Orthorhombic La2TiCrO7 from first principles

The starting structure is that of La2Ti2O7 (Cmc21), with the Ti on one of its sites replaced by Cr.

VASP relaxed the atoms and the lattice in PBE+U, with PBE PAW potentials (O, Ti_pv, Cr_pv, La), a 520 eV cutoff, Gaussian smearing of 0.05 eV, U = 3.7 eV on Cr d and 6×4×6 k-points along the computed cell's own vectors. r2SCAN was run once at that geometry, with no U, from the same starting spins. Its potential for Cr has the 3p shell in the core. The spins are collinear and spin–orbit coupling is left out, so no moment has an orbital part. An atom's moment is the part within a sphere round it, so the atoms' moments needn't add up to the cell's. In a test, such moments on V to Ni lay typically 0.2 to 0.4 μB from measured ordered moments. In a test, a search of spin orders like the one below ended with antiparallel spins for three in four known antiferromagnets, and with parallel ones for seven in eight ferromagnets.

Computing times, on virtual CPUs of a shared Intel Xeon server
Method | k-points | Work | Runs | Total CPU time
PBE+U (VASP) | 6×4×6 | 1 cell of 22 atoms, relaxed | 5 | 8.2 h
r2SCAN (VASP) | 6×4×6 | 1 cell of 22 atoms, fixed geometry | 1 | 3.8 h
A total includes any relaxation, mostly from another method's geometry, and further runs for band edges, spin states, other properties or references, whose cells and meshes can differ.

A machine-learned potential finds that the relaxed structure, once disturbed, distorts and gains about 10 meV per atom or more. The PBE+U formation energy is against the pure elements, each relaxed by the same method but with no U on Cr. It includes the fitted corrections of Wang et al. (2021) that the Materials Project uses: −0.687 eV for each O and −1.999 eV for each Cr. In a test on known compounds, such values lay typically 0.05 eV per atom from measured enthalpies, and over 0.18 in one case of ten. It doesn't show whether the crystal is stable against other compounds.

The crystal is orthorhombic, Cmc21 (No. 36), with a = 3.987 Å, b = 25.351 Å, c = 5.501 Å. These and the sites are of the conventional cell, and the computed one has 22 atoms.

Element | Site | Position | Spin moment in PBE+U (μB) | Spin moment in r2SCAN (μB)
O | 4a | 0, 0.2193, 0.0762 | −0.03 | −0.03
O | 4a | 0, 0.1163, 0.9598 | −0.02 | −0.01
O | 4a | 0, 0.6547, 0.2518 | 0.01 | 0.04
O | 4a | 0, 0.4503, 0.2426 | 0.00 | 0.00
O | 4a | 0, 0.0106, 0.0368 | 0.00 | 0.00
O | 4a | 0, 0.0939, 0.4423 | −0.02 | −0.01
O | 4a | 0, 0.2013, 0.5592 | −0.06 | −0.05
Ti | 4a | 0, 0.0587, 0.7589 | 0.00 | 0.01
Cr | 4a | 0, 0.1626, 0.2886 | 2.06 | 1.99
La | 4a | 0, 0.2984, 0.3339 | 0.01 | 0.01
La | 4a | 0, 0.5566, 0.2453 | 0.00 | 0.00

Property | Method and value
Net spin moment of the 22-atom cell | PBE+U gives 4.00 μB, r2SCAN gives 4.00 μB
Formation energy | PBE+U gives −3.345 eV/atom
Volume | PBE+U gives 12.64 Å³ per atom

In PBE+U the state given has parallel spins, and a gap at the computed k-points. Its spins started with sizes of 0.6 μB on Ti and 4 μB on Cr. The crystal was first relaxed from a start with parallel spins, and one other pattern of signs was then tried at that geometry. The first state is the one given. The other had antiparallel spins that cancel, and lay 2 meV per atom of Cr above it. So small a difference leaves the true order open. The relaxation kept the symmetry of the atoms and their starting spins. Any distortions of under 0.02 Å were then averaged out.